Relaxed structures: Nb5Se4

In Nb5Se4, one Nb atom in 15 (7-fold site) was replaced by Al or Y. All runs used one cell of 27 atoms, in which the atoms and the lattice relaxed.

Al substituting for Nb (7-fold site) in Nb5Se4 (I4/m), 1 in 15, relaxed in r2SCAN:
27
Lattice="4.9934 4.8975 5.2462 -5.0064 4.9093 -5.2462 -4.9934 -4.8975 5.2462" pbc="T T T"
Nb -5.022 4.874 -1.765
Se -2.219 5.462 -1.798
Se -4.43 2.123 -1.674
Se -7.212 0.565 0.049
Se -0.634 2.814 0.029
Nb -3.08 3.713 0.009
Nb -0.028 9.772 0.017
Nb -6.264 2.984 0.142
Nb -8.06 -1.312 1.749
Nb -1.955 1.256 1.749
Nb 1.22 1.909 1.749
Se -4.378 2.115 1.749
Se -2.189 5.718 1.749
Al -1.127 7.977 1.749
Nb -6.264 2.984 3.356
Se -2.721 -0.636 3.515
Se -0.634 2.814 3.469
Nb -3.08 3.713 3.489
Nb 3.087 6.14 3.512
Nb -3.822 -3.071 3.636
Nb 1.171 1.827 5.107
Nb -1.906 1.243 5.231
Se -4.43 2.123 5.171
Se 2.273 4.262 5.229
Se -2.852 -0.53 6.995
Nb 0.023 0.021 6.995
Se -0.564 2.769 6.995

Al substituting for Nb (7-fold site) in Nb5Se4 (I4/m), 1 in 15, relaxed in PBEsol:
27
Lattice="4.8551 4.9088 5.1388 -4.9069 4.9606 -5.1388 -4.8551 -4.9088 5.1388" pbc="T T T"
Se -4.365 2.187 -1.711
Nb -4.929 4.929 -1.723
Se -2.149 5.506 -1.739
Se -7.004 0.597 0.026
Se -0.567 2.787 -0.009
Nb -2.992 3.689 -0.033
Nb -0.074 9.838 0.01
Nb -6.144 3.04 0.077
Nb -7.824 -1.249 1.713
Nb -1.919 1.278 1.713
Nb 1.218 1.918 1.713
Se -4.309 2.164 1.713
Nb -4.855 4.973 1.713
Se -2.081 5.479 1.713
Al -1.433 8.035 1.713
Nb -6.144 3.04 3.349
Se -0.567 2.787 3.435
Nb 2.964 6.182 3.404
Nb -3.611 -3.037 3.46
Se -2.75 -0.514 3.485
Nb -2.992 3.689 3.458
Nb 1.245 1.872 5.104
Se -4.365 2.187 5.137
Se 2.105 4.395 5.079
Nb -1.891 1.273 5.161
Se -2.789 -0.531 6.852
Se -0.526 2.804 6.852

Y substituting for Nb (7-fold site) in Nb5Se4 (I4/m), 1 in 15, relaxed in r2SCAN:
27
Lattice="5.0507 5.0112 5.2611 -4.9822 4.9423 -5.2611 -5.0507 -5.0112 5.2611" pbc="T T T"
Se -2.152 5.536 -1.776
Se -4.368 2.189 -1.714
Se -7.203 0.524 0.022
Se -0.602 2.803 0.012
Nb -3.067 3.692 -0.016
Nb -6.261 2.99 0.058
Nb -8.053 -1.321 1.754
Nb -1.927 1.274 1.754
Nb 1.278 1.953 1.754
Se -4.38 2.146 1.754
Se -2.273 5.477 1.754
Y -1.277 7.933 1.754
Nb -6.261 2.99 3.45
Nb 0.012 0.023 3.535
Se -0.602 2.803 3.496
Nb -3.067 3.692 3.523
Nb 3.145 6.277 3.47
Nb -3.82 -3.132 3.607
Se -2.792 -0.561 3.59
Nb 1.231 1.879 5.161
Se -4.368 2.189 5.222
Se 2.259 4.45 5.178
Nb -1.905 1.265 5.298
Se -2.822 -0.581 7.015
Nb -0.002 -0.003 7.015
Se -0.52 2.796 7.015
Nb 0.012 0.023 10.494

Y substituting for Nb (7-fold site) in Nb5Se4 (I4/m), 1 in 15, relaxed in PBEsol:
27
Lattice="5.0028 4.9626 5.1802 -4.942 4.9014 -5.1802 -5.0028 -4.9626 5.1802" pbc="T T T"
Se -4.337 2.159 -1.691
Se -2.132 5.48 -1.743
Se -7.135 0.518 0.016
Se -0.584 2.786 0.011
Nb -6.211 2.958 0.042
Nb -3.031 3.649 -0.013
Nb -7.98 -1.297 1.727
Nb -1.92 1.258 1.727
Nb 1.265 1.942 1.727
Se -4.357 2.12 1.727
Nb -4.938 4.898 1.727
Se -2.241 5.417 1.727
Y -1.276 7.871 1.727
Se -0.584 2.786 3.442
Nb -6.211 2.958 3.411
Nb 3.103 6.219 3.424
Nb -3.771 -3.079 3.538
Se -2.788 -0.544 3.536
Nb 0.009 0.021 3.478
Nb -3.031 3.649 3.467
Nb 1.231 1.884 5.096
Se -4.337 2.159 5.144
Se 2.215 4.418 5.098
Nb -1.9 1.256 5.209
Se -2.795 -0.568 6.907
Se -0.516 2.777 6.907
Nb 0.009 0.021 10.336
